Relaxed structures: Sc2In2Al3N7

The amount of Si in Sc2In2Al3N7 was varied, by putting it in place of one In atom (site 2 of 2) in cells of 42 and 28 atoms. In each cell the atoms and the lattice relaxed.

Sc2In2Al3N7 (R3m), relaxed in r2SCAN (VASP):
{"group": "R3m", "cell": {"a": 3.084, "c": 53.175}, "sites": [["Al", "3a", 0, 0, 0.145], ["Al", "3a", 0, 0, 0.7159], ["Al", "3a", 0, 0, 0.8551], ["In", "3a", 0, 0, 0.0014], ["In", "3a", 0, 0, 0.4305], ["N", "3a", 0, 0, 0.0701], ["N", "3a", 0, 0, 0.2095], ["N", "3a", 0, 0, 0.3619], ["N", "3a", 0, 0, 0.5001], ["N", "3a", 0, 0, 0.6417], ["N", "3a", 0, 0, 0.791], ["N", "3a", 0, 0, 0.9259], ["Sc", "3a", 0, 0, 0.2841], ["Sc", "3a", 0, 0, 0.5677]]}

Sc2In2Al3N7 (R3m), relaxed in PBEsol (VASP):
{"group": "R3m", "cell": {"a": 3.078, "c": 53.007}, "sites": [["Al", "3a", 0, 0, 0.1451], ["Al", "3a", 0, 0, 0.7158], ["Al", "3a", 0, 0, 0.8554], ["In", "3a", 0, 0, 0.0011], ["In", "3a", 0, 0, 0.4305], ["N", "3a", 0, 0, 0.07], ["N", "3a", 0, 0, 0.2099], ["N", "3a", 0, 0, 0.3617], ["N", "3a", 0, 0, 0.5003], ["N", "3a", 0, 0, 0.6414], ["N", "3a", 0, 0, 0.7911], ["N", "3a", 0, 0, 0.926], ["Sc", "3a", 0, 0, 0.284], ["Sc", "3a", 0, 0, 0.5679]]}

Si substituting for In (site 2 of 2) in Sc2In2Al3N7 (R3m), 16.7% Si, relaxed in r2SCAN (VASP):
42
Lattice="-4.6068 -2.66 -0.0001 -4.6066 2.6596 -0.0002 1.535 -0.8862 -17.5505" pbc="T T T"
N -3.07 -1.773 -16.309
N -4.606 0.885 -16.309
N -1.537 0.887 -16.308
Sc 0.001 0 -14.956
Sc -6.142 0 -14.949
Sc -3.071 -0.001 -14.949
N -4.607 -0.888 -13.648
N -1.535 -0.885 -13.648
N -3.07 1.772 -13.648
Sc -3.071 -1.774 -12.35
Sc -4.606 0.886 -12.35
Sc -1.535 0.886 -12.351
N -6.141 0.01 -10.937
N -3.079 -0.006 -10.937
N 0.01 -0.006 -10.937
Al -4.605 -0.887 -9.917
Al -1.535 -0.888 -9.917
Al -3.071 1.773 -9.917
N -1.536 0.887 -8.729
N -3.072 -1.773 -8.595
N -4.607 0.887 -8.595
Al -6.143 -0.097 -7.603
Al -2.988 0.048 -7.603
Al -0.084 0.049 -7.603
N -4.802 -0.999 -6.343
N -1.536 -0.661 -6.343
N -2.876 1.66 -6.343
In -3.072 -1.773 -5.122
In -4.608 0.887 -5.122
Si -1.537 0.887 -5.122
N -6.143 -0.225 -3.892
N -2.877 0.113 -3.892
N -0.196 0.113 -3.891
Al -4.69 -0.933 -2.641
Al -1.537 -0.791 -2.641
Al -2.991 1.727 -2.641
N -3.074 -1.772 -1.687
N -4.609 0.888 -1.688
N -1.538 0.888 -1.529
In -6.142 0.013 -0.093
In -3.082 -0.007 -0.093
In -4.595 2.653 -0.093

Si substituting for In (site 2 of 2) in Sc2In2Al3N7 (R3m), 16.7% Si, relaxed in PBEsol (VASP):
42
Lattice="-4.5975 -2.6551 0.0001 -4.5969 2.654 0.0003 1.5331 -0.8851 -17.5044" pbc="T T T"
N -3.063 -1.77 -16.245
N -4.596 0.882 -16.245
N -1.533 0.885 -16.245
Sc -6.128 -0.001 -14.903
Sc -3.064 -0.001 -14.903
Sc 0.002 -0.001 -14.91
N -4.597 -0.887 -13.613
N -1.531 -0.884 -13.613
N -3.063 1.768 -13.613
Sc -3.064 -1.771 -12.326
Sc -4.596 0.884 -12.326
Sc -1.531 0.884 -12.328
N -6.128 0.008 -10.931
N -3.072 -0.006 -10.931
N 0.011 -0.006 -10.931
Al -4.597 -0.887 -9.906
Al -1.531 -0.885 -9.906
Al -3.062 1.768 -9.907
N -1.531 0.884 -8.719
N -3.064 -1.77 -8.586
N -4.597 0.883 -8.586
Al -6.129 -0.087 -7.589
Al -2.99 0.043 -7.589
Al -0.071 0.041 -7.587
N -4.791 -0.996 -6.328
N -1.533 -0.662 -6.329
N -2.876 1.661 -6.332
In -3.065 -1.77 -5.106
In -4.598 0.884 -5.105
Si -1.532 0.885 -5.106
N -6.13 -0.224 -3.877
N -2.872 0.112 -3.877
N -0.192 0.111 -3.876
Al -4.671 -0.927 -2.624
Al -1.533 -0.8 -2.624
Al -2.993 1.728 -2.625
N -3.066 -1.769 -1.671
N -4.599 0.885 -1.671
N -1.534 0.885 -1.511
In -6.13 0.012 -0.076
In -3.076 -0.007 -0.076
In -4.586 2.648 -0.076

Si substituting for In (site 2 of 2) in Sc2In2Al3N7 (R3m), 25% Si, relaxed in r2SCAN (VASP):
28
Lattice="-3.081 -0.0144 0.0676 -1.553 -2.661 0.0676 -0.7738 1.3177 35.6998" pbc="T T T"
N -1.145 -0.772 1.304
Sc -2.653 -1.643 2.633
N -4.171 -2.52 4.048
Sc -1.049 -0.717 5.165
N -2.561 -1.59 6.89
Al -2.533 0.19 7.582
N -2.487 0.217 9.45
Al -0.93 -0.649 10.075
N -3.951 -0.628 12.013
Si -2.272 -1.423 12.851
N -2.624 0.138 13.992
Al -3.835 -0.561 15.382
N -2.299 -1.439 16.309
In -2.288 0.332 17.887
N -3.801 -0.542 19.219
Sc -2.232 -1.4 20.603
N -2.195 0.386 21.838
Sc -3.709 -0.489 23.237
N -2.142 -1.349 24.543
Al -2.119 0.429 25.634
N -3.651 -0.455 26.84
Al -2.102 -1.325 27.967
N -2.078 0.453 29.05
In -3.589 -0.419 30.537
N -5.101 -1.292 32.029
Al -1.997 0.5 33.04
N -3.528 -0.384 34.193
In -5.039 -1.257 35.681

Si substituting for In (site 2 of 2) in Sc2In2Al3N7 (R3m), 25% Si, relaxed in PBEsol (VASP):
28
Lattice="-3.0715 -0.01 0.0664 -1.5444 -2.655 0.0664 -0.7622 1.3233 35.5824" pbc="T T T"
N -1.131 -0.764 1.322
Sc -2.635 -1.633 2.633
N -4.147 -2.506 4.035
Sc -1.039 -0.712 5.143
N -2.545 -1.581 6.83
Al -2.521 0.196 7.539
N -2.478 0.221 9.409
Al -0.927 -0.647 10.042
N -0.873 -0.616 11.918
Si -2.304 -1.442 12.819
N -2.575 0.165 13.948
Al -3.83 -0.56 15.333
N -2.293 -1.435 16.264
In -2.277 0.337 17.837
N -3.785 -0.533 19.174
Sc -2.221 -1.394 20.535
N -2.187 0.389 21.763
Sc -3.696 -0.482 23.146
N -2.134 -1.344 24.44
Al -2.11 0.434 25.529
N -3.632 -0.445 26.74
Al -2.082 -1.313 27.867
N -2.057 0.464 28.95
In -3.563 -0.405 30.435
N -5.07 -1.275 31.93
Al -1.974 0.512 32.939
N -3.496 -0.367 34.091
In -5.001 -1.236 35.579
